Relaxed structures: ScPdP

In ScPdP, every Sc atom was replaced by Ti, Ni or Zr. Each began in the structure of ScPdP, and the atoms and the lattice relaxed within its symmetry.

ScPdP (P-62m), relaxed in vdW-DF2 (VASP):
{"group": "P-62m", "cell": {"a": 6.85, "c": 3.835}, "sites": [["P", "1a", 0, 0, 0], ["P", "2d", "1/3", "2/3", 0.5], ["Pd", "3g", 0, 0.7287, 0.5], ["Sc", "3f", 0, 0.3996, 0]]}

ScPdP (P-62m), relaxed in r2SCAN+rVV10 (our DFT code):
{"group": "P-62m", "cell": {"a": 6.581, "c": 3.765}, "sites": [["P", "1a", 0, 0, 0], ["P", "2d", "1/3", "2/3", 0.5], ["Pd", "3g", 0, 0.7357, 0.5], ["Sc", "3f", 0, 0.4047, 0]]}

ScPdP (P-62m), relaxed in HISS (our DFT code):
{"group": "P-62m", "cell": {"a": 6.601, "c": 3.746}, "sites": [["P", "1a", 0, 0, 0], ["P", "2d", "1/3", "2/3", 0.5], ["Pd", "3g", 0, 0.7334, 0.5], ["Sc", "3f", 0, 0.4032, 0]]}

ScPdP (P-62m), relaxed in HSE06 (our DFT code):
{"group": "P-62m", "cell": {"a": 6.604, "c": 3.758}, "sites": [["P", "1a", 0, 0, 0], ["P", "2d", "1/3", "2/3", 0.5], ["Pd", "3g", 0, 0.7343, 0.5], ["Sc", "3f", 0, 0.4038, 0]]}

ScPdP (P-62m), relaxed in vdW-DF-C09 (SIESTA):
{"group": "P-62m", "cell": {"a": 6.572, "c": 3.747}, "sites": [["P", "1a", 0, 0, 0], ["P", "2d", "1/3", "2/3", 0.5], ["Pd", "3g", 0, 0.7379, 0.5], ["Sc", "3f", 0, 0.4063, 0]]}

TiPdP (P-62m), relaxed in PBEsol (our DFT code):
{"group": "P-62m", "cell": {"a": 6.282, "c": 3.695}, "sites": [["P", "1a", 0, 0, 0], ["P", "2d", "1/3", "2/3", 0.5], ["Pd", "3g", 0, 0.7363, 0.5], ["Ti", "3f", 0, 0.4032, 0]]}

TiPdP (P-62m), relaxed in vdW-DF2 (VASP):
{"group": "P-62m", "cell": {"a": 6.552, "c": 3.822}, "sites": [["P", "1a", 0, 0, 0], ["P", "2d", "1/3", "2/3", 0.5], ["Pd", "3g", 0, 0.7302, 0.5], ["Ti", "3f", 0, 0.3979, 0]]}

TiPdP (P-62m), relaxed in r2SCAN+rVV10 (our DFT code):
{"group": "P-62m", "cell": {"a": 6.312, "c": 3.717}, "sites": [["P", "1a", 0, 0, 0], ["P", "2d", "1/3", "2/3", 0.5], ["Pd", "3g", 0, 0.7349, 0.5], ["Ti", "3f", 0, 0.4014, 0]]}

TiPdP (P-62m), relaxed in HSE06 (our DFT code):
{"group": "P-62m", "cell": {"a": 6.295, "c": 3.728}, "sites": [["P", "1a", 0, 0, 0], ["P", "2d", "1/3", "2/3", 0.5], ["Pd", "3g", 0, 0.7333, 0.5], ["Ti", "3f", 0, 0.3982, 0]]}

NiPdP (P-62m), unstable to distortion according to a learned potential, relaxed in r2SCAN (our DFT code):
{"group": "P-62m", "cell": {"a": 6.305, "c": 3.38}, "sites": [["Ni", "3f", 0, 0.3863, 0], ["P", "1a", 0, 0, 0], ["P", "2d", "1/3", "2/3", 0.5], ["Pd", "3g", 0, 0.7266, 0.5]]}

NiPdP (P-62m), unstable to distortion according to a learned potential, relaxed in PBEsol (our DFT code) (doubtful: it relaxed to a cell whose proportions differ from the given one's by over 8%):
{"group": "P-62m", "cell": {"a": 6.429, "c": 3.15}, "sites": [["Ni", "3f", 0, 0.3783, 0], ["P", "1a", 0, 0, 0], ["P", "2d", "1/3", "2/3", 0.5], ["Pd", "3g", 0, 0.715, 0.5]]}

NiPdP (P-62m), unstable to distortion according to a learned potential, relaxed in vdW-DF2 (VASP):
{"group": "P-62m", "cell": {"a": 6.562, "c": 3.583}, "sites": [["Ni", "3f", 0, 0.3656, 0], ["P", "1a", 0, 0, 0], ["P", "2d", "1/3", "2/3", 0.5], ["Pd", "3g", 0, 0.7157, 0.5]]}

NiPdP (P-62m), unstable to distortion according to a learned potential, relaxed in r2SCAN+rVV10 (our DFT code):
{"group": "P-62m", "cell": {"a": 6.299, "c": 3.35}, "sites": [["Ni", "3f", 0, 0.3871, 0], ["P", "1a", 0, 0, 0], ["P", "2d", "1/3", "2/3", 0.5], ["Pd", "3g", 0, 0.7264, 0.5]]}

NiPdP (P-62m), unstable to distortion according to a learned potential, relaxed in HSE06 (our DFT code):
{"group": "P-62m", "cell": {"a": 6.286, "c": 3.336}, "sites": [["Ni", "3f", 0, 0.401, 0], ["P", "1a", 0, 0, 0], ["P", "2d", "1/3", "2/3", 0.5], ["Pd", "3g", 0, 0.7332, 0.5]]}

ZrPdP (P-62m), relaxed in PBEsol (our DFT code):
{"group": "P-62m", "cell": {"a": 6.475, "c": 3.866}, "sites": [["P", "1a", 0, 0, 0], ["P", "2d", "1/3", "2/3", 0.5], ["Pd", "3g", 0, 0.7379, 0.5], ["Zr", "3f", 0, 0.4041, 0]]}

ZrPdP (P-62m), relaxed in vdW-DF2 (VASP):
{"group": "P-62m", "cell": {"a": 6.759, "c": 4.0}, "sites": [["P", "1a", 0, 0, 0], ["P", "2d", "1/3", "2/3", 0.5], ["Pd", "3g", 0, 0.7298, 0.5], ["Zr", "3f", 0, 0.398, 0]]}

ZrPdP (P-62m), relaxed in r2SCAN+rVV10 (our DFT code):
{"group": "P-62m", "cell": {"a": 6.515, "c": 3.891}, "sites": [["P", "1a", 0, 0, 0], ["P", "2d", "1/3", "2/3", 0.5], ["Pd", "3g", 0, 0.7358, 0.5], ["Zr", "3f", 0, 0.4022, 0]]}

ZrPdP (P-62m), relaxed in HISS (our DFT code):
{"group": "P-62m", "cell": {"a": 6.511, "c": 3.873}, "sites": [["P", "1a", 0, 0, 0], ["P", "2d", "1/3", "2/3", 0.5], ["Pd", "3g", 0, 0.7332, 0.5], ["Zr", "3f", 0, 0.4004, 0]]}

ZrPdP (P-62m), relaxed in HSE06 (our DFT code):
{"group": "P-62m", "cell": {"a": 6.517, "c": 3.883}, "sites": [["P", "1a", 0, 0, 0], ["P", "2d", "1/3", "2/3", 0.5], ["Pd", "3g", 0, 0.7343, 0.5], ["Zr", "3f", 0, 0.4013, 0]]}

ZrPdP (P-62m), relaxed in vdW-DF-C09 (SIESTA):
{"group": "P-62m", "cell": {"a": 6.515, "c": 3.865}, "sites": [["P", "1a", 0, 0, 0], ["P", "2d", "1/3", "2/3", 0.5], ["Pd", "3g", 0, 0.7388, 0.5], ["Zr", "3f", 0, 0.4043, 0]]}

TiPdP (P-62m), held on the lattice of ScPdP, relaxed in r2SCAN (our DFT code):
{"group": "P-62m", "cell": {"a": 6.603, "c": 3.776}, "sites": [["P", "1a", 0, 0, 0], ["P", "2d", "1/3", "2/3", 0.5], ["Pd", "3g", 0, 0.7267, 0.5], ["Ti", "3f", 0, 0.395, 0]]}

TiPdP (P-62m), held on the lattice of ScPdP, relaxed in PBEsol (our DFT code):
{"group": "P-62m", "cell": {"a": 6.53, "c": 3.749}, "sites": [["P", "1a", 0, 0, 0], ["P", "2d", "1/3", "2/3", 0.5], ["Pd", "3g", 0, 0.7313, 0.5], ["Ti", "3f", 0, 0.3987, 0]]}

TiPdP (P-62m), held on the lattice of ScPdP, relaxed in vdW-DF2 (VASP):
{"group": "P-62m", "cell": {"a": 6.85, "c": 3.835}, "sites": [["P", "1a", 0, 0, 0], ["P", "2d", "1/3", "2/3", 0.5], ["Pd", "3g", 0, 0.7197, 0.5], ["Ti", "3f", 0, 0.3907, 0]]}

TiPdP (P-62m), held on the lattice of ScPdP, relaxed in r2SCAN+rVV10 (our DFT code):
{"group": "P-62m", "cell": {"a": 6.581, "c": 3.766}, "sites": [["P", "1a", 0, 0, 0], ["P", "2d", "1/3", "2/3", 0.5], ["Pd", "3g", 0, 0.728, 0.5], ["Ti", "3f", 0, 0.396, 0]]}

TiPdP (P-62m), held on the lattice of ScPdP, relaxed in HSE06 (our DFT code):
{"group": "P-62m", "cell": {"a": 6.604, "c": 3.758}, "sites": [["P", "1a", 0, 0, 0], ["P", "2d", "1/3", "2/3", 0.5], ["Pd", "3g", 0, 0.7247, 0.5], ["Ti", "3f", 0, 0.3918, 0]]}
